Relaxed structures: Mg3Zn5O8

The amount of Ga in Mg3Zn5O8 was varied, by putting it in place of one Zn atom (site 5 of 5) in cells of 32 and 16 atoms. In each cell the atoms and the lattice relaxed.

Mg3Zn5O8 (Pm), relaxed in LDA (Quantum ESPRESSO):
{"group": "Pm", "cell": {"a": 5.556, "b": 3.216, "c": 10.204, "beta": 90.0}, "sites": [["Mg", "1a", 0.331, 0, 0.0005], ["Mg", "1a", 0.668, 0, 0.2526], ["Mg", "1b", 0.1657, 0.5, 0.253], ["O", "1a", 0.3326, 0, 0.8091], ["O", "1a", 0.3335, 0, 0.3068], ["O", "1a", 0.6651, 0, 0.0606], ["O", "1a", 0.6667, 0, 0.5587], ["O", "1b", 0.1673, 0.5, 0.5574], ["O", "1b", 0.1685, 0.5, 0.0612], ["O", "1b", 0.8327, 0.5, 0.3085], ["O", "1b", 0.8336, 0.5, 0.8095], ["Zn", "1a", 0.3338, 0, 0.4985], ["Zn", "1a", 0.6665, 0, 0.7509], ["Zn", "1b", 0.1673, 0.5, 0.7493], ["Zn", "1b", 0.8327, 0.5, 0.4997], ["Zn", "1b", 0.8349, 0.5, 0.0025]]}

Ga substituting for Zn (site 5 of 5) in Mg3Zn5O8 (Pm), 10% Ga, relaxed in LDA (Quantum ESPRESSO):
32
Lattice="-5.5649 -3.2215 -0.0007 5.5649 -3.2215 0.0007 0.0013 3.2215 10.2625" pbc="T T T"
Zn -0.92 -4.832 0
O -0.926 -4.832 1.969
O -3.711 -3.222 1.959
O 1.854 -3.221 1.959
O -0.926 -1.611 1.956
Zn -1.857 -3.222 2.536
Zn 3.708 -3.221 2.536
Zn 0.935 -1.611 2.544
Zn 0.935 -4.832 2.572
O -4.632 -1.611 4.54
O -1.821 -3.163 4.56
O 0.866 -1.611 4.566
O -1.821 -0.059 4.56
Ga -0.928 -1.611 5.115
Zn 4.652 -1.611 5.145
Zn 1.849 -3.235 5.159
Zn 1.849 0.013 5.159
O -0.929 -1.611 6.997
O -3.71 -0.001 7.114
O 1.854 0.001 7.115
O -0.928 1.611 7.096
Mg 0.934 -1.611 7.679
Mg -1.853 0.01 7.681
Mg 3.711 -0.01 7.681
Mg 0.922 1.611 7.686
O 0.932 -1.611 9.624
O -1.861 -0.007 9.628
O 3.704 0.007 9.629
O 0.939 1.611 9.638
Zn -0.92 1.611 10.24
Mg -3.722 0.001 10.26
Mg 1.843 -0.001 10.26

Ga substituting for Zn (site 5 of 5) in Mg3Zn5O8 (Pm), 20% Ga, relaxed in LDA (Quantum ESPRESSO):
16
Lattice="0 -3.2386 0 -5.5745 0 -0.0065 -0.0118 0 -10.2956" pbc="T T T"
Mg -3.742 0 -10.296
O -0.937 -1.619 -8.329
O -3.732 0 -8.325
Zn -1.868 0 -7.783
Zn -4.648 -1.619 -7.747
O -4.71 -1.619 -5.716
O -1.807 0 -5.703
Ga -0.935 -1.619 -5.156
Zn -3.734 0 -5.118
O -0.927 -1.619 -3.262
O -3.723 0 -3.16
Mg -4.637 -1.619 -2.578
Mg -1.863 0 -2.584
O -4.634 -1.619 -0.635
O -1.865 0 -0.645
Zn -0.924 -1.619 -0.012
